Relaxed structures: Mo7RuN8

One point defect at a time was put into Mo7RuN8: Mo vacancy (site 1 of 3); H interstitial. The perfect cell has 32 atoms. Its lattice was held, and the atoms relaxed.

Mo7RuN8 (P3m1), relaxed in r2SCAN:
{"group": "P3m1", "cell": {"a": 5.733, "c": 5.642}, "sites": [["Mo", "1a", 0, 0, 0.5275], ["Mo", "3d", 0.0273, 0.5136, 0.505], ["Mo", "3d", 0.5151, 0.0301, 0.0043], ["N", "1b", "1/3", "2/3", 0.7842], ["N", "1c", "2/3", "1/3", 0.2825], ["N", "3d", 0.1718, 0.3435, 0.2473], ["N", "3d", 0.3355, 0.1678, 0.7479], ["Ru", "1a", 0, 0, 0.0383]]}

Mo7RuN8 (P3m1), relaxed in PBEsol:
{"group": "P3m1", "cell": {"a": 5.679, "c": 5.624}, "sites": [["Mo", "1a", 0, 0, 0.5257], ["Mo", "3d", 0.0206, 0.5103, 0.5051], ["Mo", "3d", 0.5122, 0.0244, 0.0047], ["N", "1b", "1/3", "2/3", 0.7806], ["N", "1c", "2/3", "1/3", 0.2785], ["N", "3d", 0.1712, 0.3424, 0.2498], ["N", "3d", 0.336, 0.168, 0.749], ["Ru", "1a", 0, 0, 0.0353]]}

A neutral Mo vacancy (site 1 of 3) in Mo7RuN8 (P3m1), 32-atom cell, relaxed in r2SCAN:
31
Lattice="5.7327 0 0 -2.8663 4.9646 0 0 0 11.2837" pbc="T T T"
Mo 1.28 2.571 0.093
N 2.88 1.647 1.268
N 0 1.653 1.396
N 1.435 4.138 1.396
N -1.426 4.133 1.513
Mo 5.581 0.088 2.725
Mo 2.949 0.105 2.769
Mo 4.25 2.358 2.769
N -0.028 3.326 4.045
N 1.45 0.817 4.188
N 2.884 3.3 4.188
N 4.288 0.834 4.298
Mo 1.3 2.559 5.45
Ru -2.764 4.906 5.5
Mo -1.339 2.612 5.576
Mo -0.066 4.818 5.576
N 2.874 1.651 6.855
N 0.018 1.665 6.993
N 1.433 4.117 6.993
N -1.423 4.131 7.112
Mo 2.935 0.109 8.413
Mo 5.603 0.075 8.351
Mo 1.568 2.404 8.417
Mo 4.239 2.369 8.413
N 0.018 3.3 9.727
N 1.476 0.832 9.855
N 2.884 3.27 9.855
N 4.277 0.84 9.957
Ru -2.81 4.932 11.177
Mo -1.365 2.594 11.259
Mo -0.063 4.849 11.259

A neutral Mo vacancy (site 1 of 3) in Mo7RuN8 (P3m1), 32-atom cell, relaxed in PBEsol:
31
Lattice="5.6792 0 0 -2.8396 4.9183 0 0 0 11.2471" pbc="T T T"
Mo 1.301 2.528 0.097
N 2.846 1.636 1.283
N 0.013 1.654 1.426
N 1.414 4.08 1.426
N -1.416 4.096 1.454
Mo 5.595 0.049 2.701
Mo 2.883 0.078 2.762
Mo 4.214 2.383 2.762
N -0.021 3.291 4.057
N 1.44 0.814 4.177
N 4.236 0.834 4.228
N 2.855 3.264 4.177
Mo 1.318 2.518 5.446
Ru -2.782 4.885 5.457
Mo -1.336 2.544 5.56
Mo -0.032 4.803 5.56
N 2.848 1.634 6.862
N 0.017 1.653 6.986
N 1.417 4.077 6.986
N -1.415 4.096 7.057
Mo 5.597 0.048 8.31
Mo 2.883 0.078 8.388
Mo 1.522 2.4 8.399
Mo 4.214 2.383 8.388
N 0.019 3.268 9.719
N 1.452 0.826 9.826
N 2.85 3.248 9.826
N 4.222 0.841 9.883
Ru -2.827 4.911 11.125
Mo -1.361 2.537 11.224
Mo -0.038 4.828 11.224

A neutral H interstitial in Mo7RuN8 (P3m1), 32-atom cell, relaxed in r2SCAN:
33
Lattice="5.7327 0 0 -2.8663 4.9646 0 0 0 11.2837" pbc="T T T"
N 2.8 1.67 1.2
N 1.438 4.193 1.185
N -0.042 1.727 1.423
N -1.438 4.145 1.423
Mo 5.708 0.039 2.608
Mo 2.807 0.167 2.792
Mo 1.502 2.428 2.792
Mo 4.122 2.433 2.784
H 1.487 4.221 3.251
N -0.082 3.315 4.057
N 1.423 0.875 4.193
N 4.178 0.934 4.325
N 2.852 3.231 4.325
Ru -0.023 0.04 5.411
Mo -1.36 2.578 5.638
Mo 1.239 2.562 5.612
Mo -0.074 4.837 5.612
N 2.819 1.681 6.854
N 1.372 4.155 7.011
N -0.037 1.69 7.096
N -1.467 4.167 7.096
Mo 2.754 4.953 8.314
Mo 2.867 0.164 8.414
Mo 4.151 2.45 8.424
Mo 1.53 2.481 8.414
N -0.047 3.336 9.667
N 1.429 0.878 9.799
N 4.219 0.883 9.893
N 2.828 3.292 9.893
Ru 0.021 0.065 11.068
Mo 1.221 2.547 11.22
Mo -1.373 2.57 11.235
Mo -0.096 4.829 11.22

A neutral H interstitial in Mo7RuN8 (P3m1), 32-atom cell, relaxed in PBEsol:
33
Lattice="5.6792 0 0 -2.8396 4.9183 0 0 0 11.2471" pbc="T T T"
N 2.778 1.657 1.212
N 1.401 4.14 1.245
N -0.044 1.706 1.405
N -1.43 4.106 1.405
Mo -0.019 0.042 2.605
Mo 2.787 0.136 2.773
Mo 1.466 2.424 2.773
Mo 4.11 2.426 2.769
H 1.468 4.179 3.319
N -0.077 3.287 4.062
N 1.41 0.867 4.174
N 4.148 0.923 4.282
N 2.827 3.21 4.282
Ru 5.651 0.036 5.4
Mo -1.363 2.545 5.608
Mo 1.26 2.531 5.592
Mo -0.064 4.823 5.592
N 2.789 1.663 6.849
N -0.04 1.676 7.05
N -1.454 4.125 7.05
N 1.363 4.118 6.998
Mo 5.605 0.01 8.28
Mo 2.819 0.127 8.388
Mo 4.129 2.436 8.391
Mo 1.474 2.457 8.388
N -0.05 3.303 9.659
N 1.412 0.868 9.778
N 4.177 0.871 9.833
N 2.797 3.261 9.833
Ru -0.008 0.048 11.023
Mo -1.377 2.537 11.195
Mo 1.247 2.524 11.187
Mo -0.076 4.815 11.187
